Relaxed structures: La2YIn3S6

In La2YIn3S6, a fraction x of the S atoms was replaced by Se. Every composition used one cell of 12 atoms with 6 of these sites, and the atoms and the lattice relaxed.

La2YIn3SeS5 (Cm), relaxed in PBEsol (VASP):
{"group": "Cm", "cell": {"a": 7.152, "b": 12.322, "c": 7.711, "beta": 107.69}, "sites": [["In", "2a", 0.0081, 0.5, 0.5006], ["In", "4b", 0.4956, 0.3279, 0.5015], ["La", "4b", 0.0048, 0.3311, 0.0064], ["S", "2a", 0.2514, 0.5, 0.2116], ["S", "4b", 0.2283, 0.1566, 0.206], ["S", "4b", 0.271, 0.3387, 0.7964], ["Se", "2a", 0.246, 0, 0.7661], ["Y", "2a", 0.4951, 0.5, 0.0011]]}

La2YIn3SeS5 (Cm), relaxed in r2SCAN (VASP):
{"group": "Cm", "cell": {"a": 7.267, "b": 12.532, "c": 7.85, "beta": 107.67}, "sites": [["In", "2a", 0.0014, 0.5, 0.4943], ["In", "4b", 0.4967, 0.3299, 0.5073], ["La", "4b", 0.0061, 0.3308, 0.0065], ["S", "2a", 0.2496, 0.5, 0.2072], ["S", "4b", 0.2278, 0.156, 0.2012], ["S", "4b", 0.2733, 0.3385, 0.7997], ["Se", "2a", 0.2463, 0, 0.7683], ["Y", "2a", 0.4949, 0.5, 0.001]]}

La2YIn3Se4S2 (P-1), relaxed in PBEsol (VASP):
{"group": "P-1", "cell": {"a": 7.215, "b": 7.254, "c": 7.836, "alpha": 72.25, "beta": 81.76, "gamma": 60.34}, "sites": [["In", "1g", 0, 0.5, 0.5], ["In", "2i", 0.3435, 0.8418, 0.505], ["La", "2i", 0.3377, 0.3219, 0.0072], ["S", "2i", 0.3121, 0.0727, 0.8053], ["Se", "2i", 0.0117, 0.7481, 0.7739], ["Se", "2i", 0.3251, 0.607, 0.2232], ["Y", "1a", 0, 0, 0]]}

La2YIn3Se4S2 (P-1), relaxed in r2SCAN (VASP):
{"group": "P-1", "cell": {"a": 7.355, "b": 7.38, "c": 7.984, "alpha": 72.34, "beta": 81.6, "gamma": 60.18}, "sites": [["In", "1g", 0, 0.5, 0.5], ["In", "2i", 0.3379, 0.8379, 0.5156], ["La", "2i", 0.3382, 0.322, 0.004], ["S", "2i", 0.3124, 0.0676, 0.8099], ["Se", "2i", 0.0104, 0.7471, 0.7782], ["Se", "2i", 0.324, 0.606, 0.2182], ["Y", "1a", 0, 0, 0]]}

La2YIn3Se5S (P1), relaxed in PBEsol (VASP):
12
Lattice="1.136 -3.4789 -6.3056 1.0983 -3.4667 6.2922 -7.89 -0.0054 0.0236" pbc="T T T"
In -2.773 -3.495 -4.136
La -6.747 -3.51 -2.078
S -4.624 -5.377 -1.984
Se -1.196 -1.616 -2.039
In -2.817 -3.508 -0.054
Y -5.643 -6.929 -0.019
Se -0.071 -5.22 0.043
Se -5.57 -1.709 -0.007
Se -4.437 -5.342 2.037
Se -1.187 -1.632 1.989
La -6.724 -3.44 2.149
In -2.861 -3.409 4.189

La2YIn3Se5S (P1), relaxed in r2SCAN (VASP):
12
Lattice="1.1516 -3.5374 -6.4183 1.1219 -3.5308 6.4095 -8.0275 -0.0052 0.0186" pbc="T T T"
In -2.793 -3.529 -4.245
La -6.858 -3.573 -2.122
Se -1.189 -1.644 -2.072
S -4.746 -5.494 -2.022
Y -5.744 -7.051 -0.022
Se -0.049 -5.305 0.042
In -2.834 -3.548 -0.037
Se -5.706 -1.749 -0.01
Se -1.183 -1.646 2.022
Se -4.556 -5.444 2.071
La -6.848 -3.503 2.189
In -2.924 -3.495 4.288

La2YIn3Se6 (C2/m), relaxed in HSE06 (VASP):
{"group": "C2/m", "cell": {"a": 7.45, "b": 12.894, "c": 8.089, "beta": 107.85}, "sites": [["In", "2d", 0, 0.5, 0.5], ["In", "4h", 0, 0.1666, 0.5], ["La", "4g", 0, 0.3332, 0], ["Se", "4i", 0.2495, 0, 0.7858], ["Se", "8j", 0.2306, 0.1602, 0.2103], ["Y", "2a", 0, 0, 0]]}
